Computed properties of BaAu2PbO4 (C2/m)

The starting structure is that of AuPbO2 (C2/m), with half of the Pb replaced by Ba in one ordered arrangement.

The geometry is from PBE (420 eV cutoff) under symmetry constraints. Single-point runs followed with r2SCAN. Values from the machine-learned potential MACE-MPA-0 follow a separate relaxation.

Computing times, on virtual CPUs of a shared Intel Xeon (Granite Rapids) server
Method | k-points | One run
PBE | 10×10×6 | 85 s on 2 CPUs
r2SCAN | 10×10×6 | 3.8 min on 1 CPU
MACE-MPA-0 | n/a | under 1 s on 1 CPU
One run is the wall time to compute the 8-atom cell from scratch, at fixed geometry with those k-points, plus any analysis of its bands, orbitals and charges, which differs between methods.

The density of states is a broadened average over interpolated bands, and can be 20% or more from the value at the Fermi level itself. The orbitals' densities at the program's own Fermi level add up to more than the PBE density of states. Two such values in three are over 10% too low, and some by half.

The crystal is monoclinic, C2/m (No. 12), with a = 12.428 Å, b = 3.806 Å, c = 6.951 Å, β = 100.2°. Its sites are O 4i (0.4159, 0, 0.254), 4i (0.0891, 0, 0.161); Ba 2c (0, 0, 1/2); Au 4i (0.2522, 0, 0.200); Pb 2b (0, 1/2, 0).

Property | Method and value
Formation energy (eV/atom) | PBE gives −1.048, MACE-MPA-0 gives −1.175
Volume per atom (Å³) | PBE gives 20.22, MACE-MPA-0 gives 20.11
Bulk modulus (GPa) | PBE gives 60, MACE-MPA-0 gives 46
Density of states at E_F (states/eV per atom) | PBE gives 0.19, r2SCAN gives 0.11
Shear modulus (GPa) | PBE gives 16, MACE-MPA-0 gives 14
Highest phonon at Γ (cm⁻¹) | PBE gives 546, MACE-MPA-0 gives 478

It has no band gap in PBE, and the states at the Fermi level are mainly Au d and O p.

At 0 K, PBE finds no imaginary vibration at the zone centre, though MACE-MPA-0 finds it unstable, with imaginary vibration in a supercell of 64 atoms (down to 26i cm⁻¹).